Computed properties of WPd3 (Pm-3m)

WPd3 was modelled from CrPd3 (Pm-3m) by replacing Cr by W.

How was it computed?
We optimised the atoms and lattice with plane-wave PBEsol in our DFT code, keeping the symmetry. We then ran the hybrid HSE06 (our DFT code) on the result. For comparison we relaxed it with the machine-learned potential PET-OMat-S.

Computing times, on virtual CPUs of a shared AMD EPYC server
Method | k-points | One run
PBEsol (our DFT code) | 9×9×9 | 21 s on 1 CPU
r2SCAN (VASP) | 9×9×9 | not given
HSE06 (our DFT code) | 7×7×7 | 32 s on 8 CPUs
RPA@PBEsol (VASP) | n/a | not given
PET-OMat-S | n/a | under 1 s on 1 CPU
PBEsol+DMFT (w2dynamics) | 16×16×16 | not given
One run is the wall time to compute the 8-atom cell from scratch, at fixed geometry with those k-points, plus any analysis of its bands, orbitals and charges, which differs between methods. The RPA's time for a cell covers about twenty starts of its program, on the primitive cell and several k-meshes, which count as one run. DMFT's k-points and times are for primitive cells, which can have fewer atoms, and one run covers its bands and all the iterations of its loop.

HSE06 tends to make a metal's bands too wide and its moments too large, so a GGA is often nearer to measurement. The density of states is a broadened average over interpolated bands, and can be 20% or more from the value at the Fermi level itself.

What does the calculation predict?
Property | Method and value
Formation energy (eV/atom) | PBEsol gives 0.136, PET-OMat-S gives 0.125
Volume per atom (Å³) | PBEsol gives 14.67, PET-OMat-S gives 15.27
Bulk modulus (GPa) | PBEsol gives 249, PET-OMat-S gives 243
Density of states within 0.4 eV of E_F (states/eV per atom) | PBEsol gives 1.41, HSE06 gives 1.17
Shear modulus (GPa) | PBEsol gives 70, PET-OMat-S gives 86
Debye temperature from elasticity (K) | PBEsol gives 304, PET-OMat-S gives 337

It has no band gap in PBEsol, and the states at the Fermi level are mainly W d and Pd d. It has none in HSE06 either. Dynamical mean-field theory (PBEsol+DMFT in w2dynamics; U = 5.1 eV and J = 0.7 eV on Pd d) describes the paramagnet at 600 K. Such results depend on U and J. The paramagnet is a Fermi liquid. It has a mass enhancement of 1.0 and no large unscreened d moment.

What is known of its stability?
At 0 K, PBEsol finds no imaginary vibration at the zone centre. In PBEsol it is unstable against its elements. The RPA's numerical error is about 5 meV per atom in a crystal with a clear gap and 15 in one without (40 in a magnetic metal), or at times three times that, so it doesn't resolve smaller differences. In RPA@PBEsol (VASP), at the PBEsol geometry and so with some strain energy, this crystal's formation energy from the elements is 0.146 eV/atom.

Where are the atoms?
The crystal is cubic (Pm-3m). Its 8-atom cell in extended XYZ format, in Å:
8
Lattice="0 -5.495 0 -2.7475 -2.7475 3.8855 -5.495 0 0" pbc="T T T"
W 0 0 0
W -2.747 -2.747 0
Pd -4.121 -1.374 1.943
Pd -1.374 -1.374 1.943
Pd 0 -2.747 0
Pd -1.374 -4.121 1.943
Pd -4.121 -4.121 1.943
Pd -2.747 0 0